Relaxed structures: CdGe2SiTe5

In CdGe2SiTe5, one Cd atom in 4 was replaced by Li or Al. All runs used one cell of 36 atoms, in which the atoms and the lattice relaxed.

Li substituting for Cd in CdGe2SiTe5 (P3m1), 1 in 4, relaxed in rev-vdW-DF2 (VASP):
{"group": "P3m1", "cell": {"a": 8.261, "c": 16.254}, "sites": [["Cd", "3d", 0.0067, 0.5034, 0.6644], ["Ge", "1b", "1/3", "2/3", 0.1089], ["Ge", "1c", "2/3", "1/3", 0.8898], ["Ge", "3d", 0.1652, 0.3305, 0.893], ["Ge", "3d", 0.3368, 0.1684, 0.1121], ["Li", "1a", 0, 0, 0.6829], ["Si", "1a", 0, 0, 0.3253], ["Si", "3d", 0.0064, 0.5032, 0.3282], ["Te", "1a", 0, 0, 0.0032], ["Te", "1b", "1/3", "2/3", 0.4209], ["Te", "1b", "1/3", "2/3", 0.7899], ["Te", "1c", "2/3", "1/3", 0.2166], ["Te", "1c", "2/3", "1/3", 0.5695], ["Te", "3d", 0.0004, 0.5002, 0.0041], ["Te", "3d", 0.1526, 0.3052, 0.5743], ["Te", "3d", 0.1669, 0.3338, 0.2169], ["Te", "3d", 0.3324, 0.1662, 0.4144], ["Te", "3d", 0.3331, 0.1665, 0.7903]]}

Al substituting for Cd in CdGe2SiTe5 (P3m1), 1 in 4, relaxed in rev-vdW-DF2 (VASP):
{"group": "P3m1", "cell": {"a": 8.232, "c": 16.587}, "sites": [["Al", "1a", 0, 0, 0.6792], ["Cd", "3d", 0.5019, 0.0038, 0.672], ["Ge", "1b", "1/3", "2/3", 0.1143], ["Ge", "1c", "2/3", "1/3", 0.8998], ["Ge", "3d", 0.1668, 0.3336, 0.8945], ["Ge", "3d", 0.3335, 0.1667, 0.1113], ["Si", "1a", 0, 0, 0.3252], ["Si", "3d", 0.0015, 0.5007, 0.3244], ["Te", "1a", 0, 0, 0.0016], ["Te", "1b", "1/3", "2/3", 0.4111], ["Te", "1b", "1/3", "2/3", 0.7936], ["Te", "1c", "2/3", "1/3", 0.2112], ["Te", "1c", "2/3", "1/3", 0.5702], ["Te", "3d", 0.156, 0.312, 0.5844], ["Te", "3d", 0.1671, 0.3341, 0.2113], ["Te", "3d", 0.3233, 0.1616, 0.7899], ["Te", "3d", 0.3323, 0.1661, 0.4102], ["Te", "3d", 0.5011, 0.0023, 0]]}
